Relaxed structures: Fe4CoNi2

Biaxial strain was applied to Fe4CoNi2 in the (001) plane. Positive strain is tensile. Indices refer to the conventional cell of the ordered crystal (Fmm2). The atoms and the rest of the lattice relaxed, so that the only stress is the imposed one.

Fe4CoNi2 (Fmm2), +1% biaxial strain in the (001) plane, spin-polarized, relaxed in PBEsol:
{"group": "Fmm2", "cell": {"a": 2.867, "b": 3.959, "c": 27.151}, "sites": [["Co", "4a", 0, 0, 0.2868], ["Fe", "4a", 0, 0, 0.1424], ["Fe", "4a", 0, 0, 0.5697], ["Fe", "4a", 0, 0, 0.7151], ["Fe", "4a", 0, 0, 0.8584], ["Ni", "4a", 0, 0, 0.4284], ["Ni", "4a", 0, 0, 0.9993]]}

Fe4CoNi2 (Fmm2), +1% biaxial strain in the (001) plane, spin-polarized, relaxed in r2SCAN:
{"group": "Fmm2", "cell": {"a": 2.925, "b": 3.996, "c": 27.368}, "sites": [["Co", "4a", 0, 0, 0.2873], ["Fe", "4a", 0, 0, 0.142], ["Fe", "4a", 0, 0, 0.5687], ["Fe", "4a", 0, 0, 0.7155], ["Fe", "4a", 0, 0, 0.8591], ["Ni", "4a", 0, 0, 0.4289], ["Ni", "4a", 0, 0, 0.9985]]}

Fe4CoNi2 (Fmm2), +2% biaxial strain in the (001) plane, spin-polarized, relaxed in PBEsol:
{"group": "Fmm2", "cell": {"a": 2.895, "b": 3.998, "c": 26.931}, "sites": [["Co", "4a", 0, 0, 0.2868], ["Fe", "4a", 0, 0, 0.1423], ["Fe", "4a", 0, 0, 0.5697], ["Fe", "4a", 0, 0, 0.7151], ["Fe", "4a", 0, 0, 0.8584], ["Ni", "4a", 0, 0, 0.4284], ["Ni", "4a", 0, 0, 0.9993]]}

Fe4CoNi2 (Fmm2), +2% biaxial strain in the (001) plane, spin-polarized, relaxed in r2SCAN:
{"group": "Fmm2", "cell": {"a": 2.954, "b": 4.036, "c": 27.147}, "sites": [["Co", "4a", 0, 0, 0.2873], ["Fe", "4a", 0, 0, 0.142], ["Fe", "4a", 0, 0, 0.5687], ["Fe", "4a", 0, 0, 0.7155], ["Fe", "4a", 0, 0, 0.8591], ["Ni", "4a", 0, 0, 0.429], ["Ni", "4a", 0, 0, 0.9985]]}

Fe4CoNi2 (Fmm2), +3% biaxial strain in the (001) plane, spin-polarized, relaxed in PBEsol:
{"group": "Fmm2", "cell": {"a": 2.924, "b": 4.037, "c": 26.706}, "sites": [["Co", "4a", 0, 0, 0.7132], ["Fe", "4a", 0, 0, 0.1417], ["Fe", "4a", 0, 0, 0.2849], ["Fe", "4a", 0, 0, 0.4303], ["Fe", "4a", 0, 0, 0.8577], ["Ni", "4a", 0, 0, 0.0007], ["Ni", "4a", 0, 0, 0.5716]]}

Fe4CoNi2 (Fmm2), +3% biaxial strain in the (001) plane, spin-polarized, relaxed in r2SCAN:
{"group": "Fmm2", "cell": {"a": 2.982, "b": 4.076, "c": 26.907}, "sites": [["Co", "4a", 0, 0, 0.7126], ["Fe", "4a", 0, 0, 0.1408], ["Fe", "4a", 0, 0, 0.2846], ["Fe", "4a", 0, 0, 0.4313], ["Fe", "4a", 0, 0, 0.8581], ["Ni", "4a", 0, 0, 0.0015], ["Ni", "4a", 0, 0, 0.571]]}

Fe4CoNi2 (Fmm2), +3% biaxial strain in the (001) plane, other dimensions held, spin-polarized, relaxed in PBEsol:
{"group": "Fmm2", "cell": {"a": 2.924, "b": 4.037, "c": 27.361}, "sites": [["Co", "4a", 0, 0, 0.7131], ["Fe", "4a", 0, 0, 0.1417], ["Fe", "4a", 0, 0, 0.2848], ["Fe", "4a", 0, 0, 0.4304], ["Fe", "4a", 0, 0, 0.8576], ["Ni", "4a", 0, 0, 0.0007], ["Ni", "4a", 0, 0, 0.5717]]}

Fe4CoNi2 (Fmm2), +3% biaxial strain in the (001) plane, other dimensions held, spin-polarized, relaxed in r2SCAN:
{"group": "Fmm2", "cell": {"a": 2.982, "b": 4.076, "c": 27.581}, "sites": [["Co", "4a", 0, 0, 0.7126], ["Fe", "4a", 0, 0, 0.1408], ["Fe", "4a", 0, 0, 0.2845], ["Fe", "4a", 0, 0, 0.4314], ["Fe", "4a", 0, 0, 0.8581], ["Ni", "4a", 0, 0, 0.0015], ["Ni", "4a", 0, 0, 0.5711]]}
